Computed properties of Ca2BiI (P4/mmm)

This crystal was built from Ca2BiI (R-3m) by rearranging the I and Bi atoms into a pattern of space group P2/m.

PBEsol: plane-wave DFT (VASP), gave the structure
PET-OMat-S: machine-learned potential, relaxed for itself
r2SCAN: meta-GGA DFT (VASP), relaxed for itself

Computing times, on virtual CPUs of a shared AMD EPYC server
Method | k-points | One run
PBEsol (VASP) | 8×8×6 | 84 s on 1 CPU
r2SCAN (VASP) | 8×8×6 | 2.8 min on 2 CPUs
TM (VASP) | 8×8×6 | 2 min on 4 CPUs
HSE06 (VASP) | 8×8×6 | 10 min on 16 CPUs
PET-OMat-S | n/a | under 1 s on 1 CPU
One run is the wall time to compute the 4-atom cell from scratch, at fixed geometry with those k-points, plus any analysis of its bands, orbitals and charges, which differs between methods. HSE06 (VASP) takes its exact exchange from every second k-point along each axis.

The formation energy's elemental references include the I2 molecule. The density of states is a broadened average over interpolated bands, and can be 20% or more from the value at the Fermi level itself.

Property | PBEsol | PET-OMat-S | r2SCAN
Formation energy (eV/atom) | −1.197 | −1.110 | −1.356
Volume per atom (Å³) | 32.88 | 34.84 | 34.40
Bulk modulus (GPa) | 32 | 28 | 32
Density of states at E_F (states/eV per atom) | 0.12 | n/a | 0.04
Shear modulus (GPa) | 18 | 16 | 20
Debye temperature from elasticity (K) | 191 | 184 | 205
Highest phonon at Γ (cm⁻¹) | 175 | 160 | 178

It has no band gap in PBEsol, and the states at the Fermi level are mainly Ca d and Bi p.

At 0 K, PBEsol finds no imaginary vibration at the zone centre.

The crystal is tetragonal (P4/mmm). Its primitive cell in fractional coordinates:
a, b, c = 4.573, 4.573, 6.29 Å; α, β, γ = 90°, 90°, 90°
Ca 0 0 0.5
Ca 0.5 0.5 0
I 0.5 0.5 0.5
Bi 0 0 0